Relaxed structures: LaLuO3

In LaLuO3, every La atom was replaced by Sc or Y. Each began in the structure of LaLuO3, and the atoms and the lattice relaxed within its symmetry.

LaLuO3 (I4/mcm), unstable to distortion according to a learned potential, relaxed in PBEsol (VASP):
{"group": "I4/mcm", "cell": {"a": 5.811, "c": 8.35}, "sites": [["La", "4b", 0, 0.5, 0.25], ["Lu", "4c", 0, 0, 0], ["O", "4a", 0, 0, 0.25], ["O", "8h", 0.1646, 0.3354, 0]]}

ScLuO3 (I4/mcm), unstable to distortion according to a learned potential, relaxed in PBEsol (VASP):
{"group": "I4/mcm", "cell": {"a": 5.66, "c": 7.994}, "sites": [["Lu", "4c", 0, 0, 0], ["O", "4a", 0, 0, 0.25], ["O", "8h", 0.1478, 0.3522, 0], ["Sc", "4b", 0, 0.5, 0.25]]}

YLuO3 (I4/mcm), unstable to distortion according to a learned potential, relaxed in PBEsol (VASP):
{"group": "I4/mcm", "cell": {"a": 5.72, "c": 8.168}, "sites": [["Lu", "4c", 0, 0, 0], ["O", "4a", 0, 0, 0.25], ["O", "8h", 0.1555, 0.3445, 0], ["Y", "4b", 0, 0.5, 0.25]]}

YLuO3 (I4/mcm), held on the lattice of LaLuO3, relaxed in PBEsol (VASP):
{"group": "I4/mcm", "cell": {"a": 5.811, "c": 8.35}, "sites": [["Lu", "4c", 0, 0, 0], ["O", "4a", 0, 0, 0.25], ["O", "8h", 0.156, 0.344, 0], ["Y", "4b", 0, 0.5, 0.25]]}
